Computed properties of Ti3TeSe5 (P31m)

Ti3TeSe5 was derived from TiTe2 (P-3m1) by replacing 83.3% of the Te by Se in an ordered pattern.

How was it computed?
r2SCAN+D3(BJ): meta-GGA DFT (our DFT code), gave the structure
HSE06+D3(BJ): hybrid DFT (our DFT code), relaxed for itself
rVV10: plane-wave DFT (our DFT code), relaxed for itself

Computing times, on virtual CPUs of a shared AMD EPYC server
Method | k-points | One run
r2SCAN+D3(BJ) (our DFT code) | 5×5×5 | 48 s on 1 CPU
rVV10 (our DFT code) | 5×5×5 | 41 s on 1 CPU
MVS (VASP) | 5×5×5 | not given
r2SCAN+rVV10 (VASP) | 5×5×5 | not given
HSE06+D3(BJ) (our DFT code) | 5×5×5 | 2.4 min on 4 CPUs
RPA@r2SCAN (VASP) | n/a | not given
One run is the wall time to compute the 9-atom cell from scratch, at fixed geometry with those k-points, plus any analysis of its bands, orbitals and charges, which differs between methods. The RPA's time for a cell covers about twenty starts of its program, on the primitive cell and several k-meshes, which count as one run.

HSE06+D3(BJ) (our DFT code): In tests on layered crystals, this functional made a layer's own lattice about 1% too small, and put the layers about 3% too close. HSE06+D3(BJ) tends to make a metal's bands too wide and its moments too large, so a GGA is often nearer to measurement. The density of states is a broadened average over interpolated bands, and can be 20% or more from the value at the Fermi level itself.

Where are the atoms?
The crystal is trigonal (P31m). Its primitive cell in POSCAR format:
Ti3TeSe5
1.0
0 0 -6.2212
5.3494 3.0885 0
5.3494 -3.0885 0
Ti Se Te
3 5 1
Direct
0.9922 0.9933 0
0.9922 0.3333 0.34
0.9922 0.6733 0.66
0.7539 0.3333 0.67
0.7539 0.6633 0
0.7539 0.0033 0.33
0.2408 0.6667 0.3333
0.2408 0 0.6667
0.28 0.3333 0

What does the calculation predict?
Property | r2SCAN+D3(BJ) | HSE06+D3(BJ) | rVV10
Formation energy (eV/atom) | −1.220 | −1.203 | −1.008
Volume per atom (Å³) | 22.84 | 21.05 | 23.50
Bulk modulus (GPa) | n/a | 43 | 36
Density of states within 0.4 eV of E_F (states/eV per atom) | 0.34 | 0.21 | 0.44
Shear modulus (GPa) | n/a | 35 | 22

It has no band gap in r2SCAN+D3(BJ), and the states at the Fermi level are mainly Ti d. It has none in HSE06+D3(BJ) either.

What is known of its stability?
At 0 K, r2SCAN+D3(BJ) finds no imaginary vibration at the zone centre. Its r2SCAN+D3(BJ) energy of mixing from TiTe2 and TiSe2 in the P-3m1 structure is +5 meV/atom. The RPA's numerical error is about 5 meV per atom in a crystal with a clear gap and 15 in one without, or at times three times that, so it doesn't resolve smaller differences. In RPA@r2SCAN (VASP), at the r2SCAN+D3(BJ) geometry, this crystal's formation energy from the elements is −1.125 eV/atom, and its energy of mixing from TiTe2 and TiSe2 in the P-3m1 structure is 7.9 meV/atom.